Crystal record: Ga2Ge2Se2S3 (P3m1)

This crystal was modelled from Sc2Ge2Te5 (P-3m1; itself made from Ge2Sb2Te5 by substitution) by replacing Te by Se, then replacing 60% of the Se by S in an ordered pattern, then replacing Sc by Ga.

Method
VASP relaxed the cell in rev-vdW-DF2, with PBE PAW potentials (S, Ga_d, Ge_d, Se), a 500 eV cutoff, Gaussian smearing of 0.1 eV.

Computing times, on virtual CPUs of a shared server
Method | k-points | One run
rev-vdW-DF2 (VASP) | 9×9×2 | 1.9 min on 4 CPUs
r2SCAN+rVV10 (VASP) | 9×9×2 | 14 min on 1 CPU
One run is the wall time to compute the 9-atom cell from scratch, at fixed geometry with those k-points, plus any analysis of its bands, orbitals and charges, which differs between methods.

A machine-learned potential finds that this structure, once disturbed, distorts and gains at least 27 meV per atom. The density of states is a broadened average over interpolated bands, and can be 20% or more from the value at the Fermi level itself. The formation energy's elemental references include the S8 molecule.

Structure
The crystal is trigonal, P3m1 (No. 156), with a = 3.735 Å, c = 15.267 Å. Its sites are Ga 1a (0, 0, 0.6708), 1a (0, 0, 0.3195); Ge 1b (1/3, 2/3, 0.8993), 1c (2/3, 1/3, 0.1085); S 1a (0, 0, 0.0036), 1b (1/3, 2/3, 0.2086), 1b (1/3, 2/3, 0.5996); Se 1c (2/3, 1/3, 0.7891), 1c (2/3, 1/3, 0.4011).

Properties
Method | Formation energy (eV/atom) | Volume per atom (Å³) | Density of states at E_F (states/eV per atom)
rev-vdW-DF2 | −0.431 | 20.49 | 0.09

It has no band gap in rev-vdW-DF2.